Relaxed structures: InAl2N3

Biaxial strain was applied to InAl2N3 in the (100) plane. Positive strain is tensile. Indices refer to the conventional cell of the ordered crystal (Cm). The atoms and the rest of the lattice relaxed, so that the only stress is the imposed one.

InAl2N3 (Cm), -1.6% biaxial strain in the (100) plane, relaxed in PBE (VASP):
{"group": "Cm", "cell": {"a": 12.183, "b": 3.202, "c": 7.621, "beta": 104.03}, "sites": [["Al", "2a", 0.1148, 0, 0.2224], ["Al", "2a", 0.222, 0.5, 0.9554], ["Al", "2a", 0.2783, 0.5, 0.5511], ["Al", "2a", 0.383, 0, 0.2765], ["In", "2a", 0.061, 0, 0.6032], ["In", "2a", 0.4407, 0, 0.9002], ["N", "2a", 0.1062, 0.5, 0.0845], ["N", "2a", 0.1742, 0.5, 0.6998], ["N", "2a", 0.2598, 0, 0.4035], ["N", "2a", 0.304, 0, 0.0319], ["N", "2a", 0.4188, 0.5, 0.7147], ["N", "2a", 0.4773, 0.5, 0.3169]]}

InAl2N3 (Cm), -0.8% biaxial strain in the (100) plane, relaxed in PBE (VASP):
{"group": "Cm", "cell": {"a": 12.12, "b": 3.228, "c": 7.683, "beta": 104.26}, "sites": [["Al", "2a", 0.1146, 0, 0.2221], ["Al", "2a", 0.2217, 0.5, 0.9554], ["Al", "2a", 0.2784, 0.5, 0.5509], ["Al", "2a", 0.3831, 0, 0.2759], ["In", "2a", 0.0614, 0, 0.6028], ["In", "2a", 0.4402, 0, 0.8986], ["N", "2a", 0.1062, 0.5, 0.0855], ["N", "2a", 0.1743, 0.5, 0.7001], ["N", "2a", 0.26, 0, 0.4041], ["N", "2a", 0.3037, 0, 0.0317], ["N", "2a", 0.4193, 0.5, 0.7157], ["N", "2a", 0.4771, 0.5, 0.3173]]}

InAl2N3 (Cm), +0.8% biaxial strain in the (100) plane, relaxed in PBE (VASP):
{"group": "Cm", "cell": {"a": 12.001, "b": 3.28, "c": 7.807, "beta": 104.78}, "sites": [["Al", "2a", 0.1142, 0, 0.2215], ["Al", "2a", 0.2213, 0.5, 0.9555], ["Al", "2a", 0.2786, 0.5, 0.5505], ["Al", "2a", 0.3831, 0, 0.2748], ["In", "2a", 0.0619, 0, 0.6021], ["In", "2a", 0.4393, 0, 0.8956], ["N", "2a", 0.1063, 0.5, 0.0874], ["N", "2a", 0.1745, 0.5, 0.7005], ["N", "2a", 0.2607, 0, 0.4054], ["N", "2a", 0.3031, 0, 0.0311], ["N", "2a", 0.4204, 0.5, 0.7177], ["N", "2a", 0.4768, 0.5, 0.3179]]}

InAl2N3 (Cm), +1.6% biaxial strain in the (100) plane, relaxed in PBE (VASP):
{"group": "Cm", "cell": {"a": 11.944, "b": 3.306, "c": 7.868, "beta": 105.06}, "sites": [["Al", "2a", 0.114, 0, 0.2213], ["Al", "2a", 0.2211, 0.5, 0.9556], ["Al", "2a", 0.2787, 0.5, 0.5504], ["Al", "2a", 0.3831, 0, 0.2742], ["In", "2a", 0.0622, 0, 0.6018], ["In", "2a", 0.4388, 0, 0.8942], ["N", "2a", 0.1063, 0.5, 0.0883], ["N", "2a", 0.1746, 0.5, 0.7006], ["N", "2a", 0.261, 0, 0.4059], ["N", "2a", 0.3028, 0, 0.0307], ["N", "2a", 0.4209, 0.5, 0.7187], ["N", "2a", 0.4766, 0.5, 0.3181]]}

InAl2N3 (Cm), +1.6% biaxial strain in the (100) plane, other dimensions held, relaxed in PBE (VASP):
{"group": "Cm", "cell": {"a": 12.071, "b": 3.306, "c": 7.868, "beta": 104.74}, "sites": [["Al", "2a", 0.1142, 0, 0.2216], ["Al", "2a", 0.2214, 0.5, 0.9555], ["Al", "2a", 0.2786, 0.5, 0.5509], ["Al", "2a", 0.3831, 0, 0.2743], ["In", "2a", 0.0618, 0, 0.6023], ["In", "2a", 0.4395, 0, 0.8951], ["N", "2a", 0.1064, 0.5, 0.0874], ["N", "2a", 0.1741, 0.5, 0.7004], ["N", "2a", 0.2607, 0, 0.4054], ["N", "2a", 0.3033, 0, 0.0309], ["N", "2a", 0.4202, 0.5, 0.718], ["N", "2a", 0.4768, 0.5, 0.3183]]}
